Relaxed structures: Cd2HgZnS4

One point defect at a time was put into Cd2HgZnS4: S vacancy (next to 1 Cd, 2 Hg and 1 Zn); S vacancy (next to 3 Cd and 1 Zn); Zn vacancy. The perfect cell has 32 atoms. Its lattice was held, and the atoms relaxed.

Cd2HgZnS4 (P1), relaxed in r2SCAN:
32
Lattice="-6.7625 -6.086 -0.0163 -5.5497 2.0287 -6.9946 1.2127 -8.1147 -6.9783" pbc="T T T"
Cd -11.047 -12.172 -13.934
Zn -8.022 -10.144 -12.234
S -5.728 -6.086 -11.84
Cd -4.974 -8.115 -10.541
Cd -4.974 -4.058 -10.541
S -9.218 -10.143 -10.21
S -2.456 -8.114 -10.194
S -9.218 -6.085 -10.21
Hg -8.645 -8.113 -8.721
Hg -1.883 -6.085 -8.704
Hg -8.645 -4.056 -8.721
S -6.111 -12.172 -8.297
S -6.111 -8.115 -8.297
S -6.111 -4.058 -8.297
Cd -5.497 -10.144 -6.939
Cd -5.497 -6.086 -6.939
Cd -5.497 -2.029 -6.939
S -3.011 -10.144 -6.389
S -3.011 -6.086 -6.389
S -9.773 -4.058 -6.406
S -3.011 -2.029 -6.389
Zn -9.235 -6.087 -5.255
Zn -2.473 -8.115 -5.239
Zn -2.473 -4.058 -5.239
S -6.941 -10.144 -4.862
S -6.941 -6.086 -4.862
S -6.941 -2.029 -4.862
Cd -6.187 -8.115 -3.563
Cd -6.187 -4.058 -3.563
S -3.668 -4.057 -3.216
Hg -3.095 -2.027 -1.726
S -0.561 -2.029 -1.302

Cd2HgZnS4 (P1), relaxed in PBEsol:
32
Lattice="-6.708 -6.0398 -0.015 -5.5038 2.0133 -6.927 1.2041 -8.0531 -6.912" pbc="T T T"
Cd -10.955 -12.08 -13.8
Zn -7.959 -10.067 -12.118
S -5.677 -6.04 -11.724
Cd -4.93 -8.053 -10.438
Cd -4.93 -4.027 -10.438
S -9.144 -10.065 -10.105
S -2.436 -8.052 -10.089
S -9.144 -6.039 -10.105
Hg -8.571 -8.052 -8.64
Hg -1.863 -6.039 -8.625
Hg -8.571 -4.025 -8.64
S -6.064 -12.08 -8.215
S -6.064 -8.053 -8.215
S -6.064 -4.027 -8.215
Cd -5.451 -10.067 -6.873
Cd -5.451 -6.04 -6.873
Cd -5.451 -2.014 -6.873
S -2.986 -10.067 -6.333
S -2.986 -6.04 -6.333
S -9.694 -4.027 -6.348
S -2.986 -2.014 -6.333
Zn -2.455 -8.054 -5.191
Zn -9.163 -6.041 -5.206
Zn -2.455 -4.027 -5.191
S -6.881 -10.066 -4.812
S -6.881 -6.04 -4.812
S -6.881 -2.013 -4.812
Cd -6.134 -8.053 -3.526
Cd -6.134 -4.027 -3.526
S -3.64 -4.026 -3.177
Hg -3.067 -2.012 -1.713
S -0.56 -2.014 -1.288

A neutral S vacancy (next to 1 Cd, 2 Hg and 1 Zn) in Cd2HgZnS4 (P1), 32-atom cell, relaxed in r2SCAN:
31
Lattice="-6.7625 -6.086 -0.0163 -5.5497 2.0287 -6.9946 1.2127 -8.1147 -6.9783" pbc="T T T"
Zn -8.045 -10.164 -12.185
S -5.707 -6.097 -11.772
Cd -4.924 -8.129 -10.491
Cd -4.943 -4.087 -10.451
S -9.178 -10.148 -10.102
S -9.204 -5.826 -10.135
Hg -8.592 -7.937 -8.829
Hg -1.878 -6.268 -8.777
S -6.264 -4.02 -8.324
S -6.12 -12.184 -8.154
S -6.089 -8.112 -8.245
Cd -5.547 -5.994 -6.975
Cd -5.513 -2.046 -6.982
Cd -5.386 -10.114 -6.86
Cd -5.474 1.925 -6.885
S -3.023 -6.082 -6.407
S -9.765 -4.067 -6.364
S -2.996 -2.007 -6.423
S -2.945 -10.15 -6.328
Zn -2.173 -4.045 -5.767
Zn -2.461 -8.133 -5.178
Zn -9.217 -6.058 -5.22
S -6.895 -10.131 -4.796
S -6.892 -6.07 -4.815
S -6.896 -2.047 -4.822
Cd -6.182 -8.082 -3.442
Cd -6.367 -4.046 -3.443
S -3.617 -0.26 -3.145
Hg -3.315 -5.429 -2.023
Hg -3.279 -2.694 -2.023
S -0.699 -2.053 -1.284

A neutral S vacancy (next to 1 Cd, 2 Hg and 1 Zn) in Cd2HgZnS4 (P1), 32-atom cell, relaxed in PBEsol:
31
Lattice="-6.708 -6.0398 -0.015 -5.5038 2.0133 -6.927 1.2041 -8.0531 -6.912" pbc="T T T"
Zn -7.941 -10.124 -12.054
S -5.682 -6.06 -11.661
Cd -4.906 -8.09 -10.409
Cd -4.931 -4.055 -10.355
S -9.159 -5.802 -10.052
S -9.128 -10.066 -10.019
Hg -8.528 -7.891 -8.741
Hg -1.818 -6.193 -8.727
S -6.279 -3.964 -8.256
S -6.046 -8.046 -8.163
S -6.054 -12.098 -8.117
Cd -5.551 -5.935 -6.897
Cd -5.494 -2.028 -6.876
Cd -5.361 -10.062 -6.804
Cd -5.477 1.913 -6.837
S -3.023 -6.038 -6.392
S -2.979 -1.967 -6.371
S -2.919 -10.104 -6.284
S -9.709 -4.037 -6.337
Zn -2.179 -4.016 -5.733
Zn -2.468 -8.061 -5.158
Zn -9.103 -5.985 -5.155
S -6.853 -10.051 -4.757
S -6.794 -5.928 -4.708
S -6.798 -2.125 -4.706
Cd -6.172 -8 -3.437
Cd -5.848 -4.015 -3.274
S -3.601 -0.239 -3.125
Hg -3.334 -5.424 -1.985
Hg -3.297 -2.625 -1.971
S -0.752 -2.064 -1.287

A neutral S vacancy (next to 3 Cd and 1 Zn) in Cd2HgZnS4 (P1), 32-atom cell, relaxed in r2SCAN:
31
Lattice="-6.7625 -6.086 -0.0163 -5.5497 2.0287 -6.9946 1.2127 -8.1147 -6.9783" pbc="T T T"
Zn -7.971 -10.142 -12.231
S -5.656 -5.959 -11.798
Cd -4.998 -3.575 -10.843
Cd -4.986 -8.06 -10.475
S -9.241 -10.139 -10.254
S -2.44 -8.087 -10.177
S -9.233 -6.114 -10.22
Hg -8.514 -8.145 -8.814
Hg -1.812 -6.025 -8.74
Hg -8.596 -4.142 -8.709
S -6.033 -4.017 -8.468
S -6.057 -8.241 -8.151
S -6.088 -12.062 -8.126
Cd -5.547 -6.048 -7.004
Cd -12.255 -4.112 -7
Cd -5.545 -2.006 -6.993
Cd -5.646 -10.145 -6.388
S -2.992 -10.129 -6.36
S -3.014 -6.073 -6.398
S -9.738 -4.084 -6.407
S -3.005 -2.029 -6.426
Zn -2.997 -4.041 -5.324
Zn -2.401 -8.119 -5.189
Zn -9.179 -6.105 -5.223
S -6.879 -6.212 -4.816
S -6.884 -2.038 -4.828
Cd -6.208 -8.6 -3.859
Cd -6.239 -4.117 -3.458
S -3.682 -4.057 -3.155
Hg -3.081 -1.961 -1.669
S -0.499 -2.054 -1.48

A neutral S vacancy (next to 3 Cd and 1 Zn) in Cd2HgZnS4 (P1), 32-atom cell, relaxed in PBEsol:
31
Lattice="-6.708 -6.0398 -0.015 -5.5038 2.0133 -6.927 1.2041 -8.0531 -6.912" pbc="T T T"
Zn -7.907 -10.064 -12.116
S -5.601 -5.91 -11.682
Cd -4.946 -3.546 -10.74
Cd -4.945 -7.997 -10.371
S -9.166 -10.059 -10.148
S -2.421 -8.025 -10.072
S -9.158 -6.07 -10.116
Hg -8.455 -8.082 -8.716
Hg -1.801 -5.981 -8.653
Hg -8.523 -4.106 -8.631
S -5.985 -3.986 -8.392
S -6.014 -8.178 -8.069
S -6.044 -11.968 -8.047
Cd -5.501 -6.001 -6.937
Cd -12.156 -4.08 -6.935
Cd -5.5 -1.995 -6.925
S -9.661 -4.051 -6.351
S -2.983 -2.007 -6.37
Cd -5.591 -10.067 -6.328
S -2.968 -10.053 -6.307
S -2.991 -6.035 -6.343
Zn -2.962 -4.012 -5.271
Zn -9.107 -6.053 -5.173
Zn -2.381 -8.06 -5.142
S -6.819 -6.169 -4.764
S -6.824 -2.021 -4.778
Cd -6.149 -8.538 -3.822
Cd -6.19 -4.085 -3.425
S -3.658 -4.027 -3.113
Hg -3.048 -1.953 -1.664
S -0.495 -2.041 -1.468

A neutral Zn vacancy in Cd2HgZnS4 (P1), 32-atom cell, relaxed in r2SCAN:
31
Lattice="-6.7625 -6.086 -0.0163 -5.5497 2.0287 -6.9946 1.2127 -8.1147 -6.9783" pbc="T T T"
Cd -11.06 -12.154 -13.937
Zn -8.015 -10.141 -12.204
S -5.708 -6.092 -11.817
Cd -4.973 -3.988 -10.559
Cd -4.94 -8.127 -10.531
S -9.195 -10.147 -10.167
S -2.42 -8.112 -10.192
S -9.2 -6.084 -10.211
Hg -8.647 -3.961 -8.775
Hg -8.698 -8.077 -8.633
Hg -1.946 -6.108 -8.612
S -6.126 -12.153 -8.303
S -6.125 -8.14 -8.308
S -6.106 -4.073 -8.285
Cd -5.468 -2.01 -6.958
Cd -5.533 -10.146 -6.868
Cd -5.47 -6.119 -6.932
S -3.005 -10.183 -6.408
S -3.021 -6.21 -6.385
S -9.769 -4.012 -6.425
S -3.026 -1.911 -6.391
Zn -2.465 -8.158 -5.267
Zn -9.233 -6.043 -5.302
S -6.93 -6.075 -4.852
S -0.242 -4.062 -4.855
S -6.922 -2.036 -4.861
Cd -6.19 -8.173 -3.606
Cd -6.134 -4.062 -3.542
S -3.635 -4.06 -3.277
Hg -3.122 -2.131 -1.778
S -0.581 -2.004 -1.322

A neutral Zn vacancy in Cd2HgZnS4 (P1), 32-atom cell, relaxed in PBEsol:
31
Lattice="-6.708 -6.0398 -0.015 -5.5038 2.0133 -6.927 1.2041 -8.0531 -6.912" pbc="T T T"
Cd -10.972 -12.063 -13.804
Zn -7.952 -10.064 -12.09
S -5.659 -6.042 -11.699
Cd -4.931 -3.948 -10.458
Cd -4.9 -8.065 -10.428
S -9.125 -10.066 -10.062
S -2.401 -8.052 -10.087
S -9.13 -6.039 -10.106
Hg -8.575 -3.933 -8.695
Hg -8.624 -8.014 -8.552
Hg -1.922 -6.064 -8.535
S -6.075 -12.059 -8.224
S -6.078 -8.077 -8.221
S -6.059 -4.041 -8.203
Cd -5.414 -6.071 -6.863
Cd -5.412 -1.993 -6.89
Cd -5.494 -10.07 -6.791
S -2.985 -10.104 -6.355
S -9.692 -3.985 -6.372
S -2.985 -6.132 -6.312
S -2.991 -1.926 -6.315
Zn -9.162 -6.002 -5.255
Zn -2.452 -8.09 -5.223
S -6.869 -6.029 -4.801
S -0.276 -4.032 -4.812
S -6.86 -2.023 -4.811
Cd -6.14 -8.119 -3.575
Cd -6.066 -4.032 -3.504
S -3.584 -4.031 -3.269
Hg -3.098 -2.118 -1.765
S -0.579 -1.992 -1.31
